Sb2STe2 (P3m1)

The starting structure is that of Sb2Te3 (R-3m), with 1/3 of the Te replaced by S in one ordered arrangement.

VASP relaxed the cell in PBE+D3(BJ), with PBE PAW potentials (S, Sb, Te), a 370 eV cutoff, Gaussian smearing of 0.02 eV. A copy was also relaxed with the machine-learned potential PET-MAD-S 1.6+D3(BJ).

Computing times, on virtual CPUs of a shared server
Method | k-points | One run
PBE+D3(BJ) (VASP) | 8×8×1 | 3.9 min on 1 CPU
PET-MAD-S 1.6+D3(BJ) | n/a | under 1 s on 1 CPU
One run is the wall time to compute the 15-atom cell from scratch, at fixed geometry with those k-points, plus any analysis of its bands, orbitals and charges, which differs between methods.

The formation energy's elemental references include the S8 molecule.

The crystal is trigonal (P3m1). Its primitive cell in fractional coordinates:
a, b, c = 4.143, 4.143, 28.73 Å; α, β, γ = 90°, 90°, 120°
S 0 0 0.227
S 0.3333 0.6667 0.5379
S 0.3333 0.6667 0.3294
Sb 0 0 0.5827
Sb 0 0 0.3884
Sb 0.3333 0.6667 0.9401
Sb 0.3333 0.6667 0.7237
Sb 0.6667 0.3333 0.2734
Sb 0.6667 0.3333 0.0812
Te 0 0 0.7857
Te 0 0 0.0092
Te 0.3333 0.6667 0.1421
Te 0.6667 0.3333 0.4495
Te 0.6667 0.3333 0.8778
Te 0.6667 0.3333 0.6519

Property | PBE+D3(BJ) | PET-MAD-S 1.6+D3(BJ)
Formation energy (eV/atom) | −0.182 | −0.192
Volume per atom (Å³) | 28.47 | 29.64
Bulk modulus (GPa) | n/a | 35

It has no band gap in PBE+D3(BJ).

At 0 K, PET-MAD-S 1.6+D3(BJ) finds it unstable, with imaginary vibration in a supercell of 60 atoms (down to 91i cm⁻¹).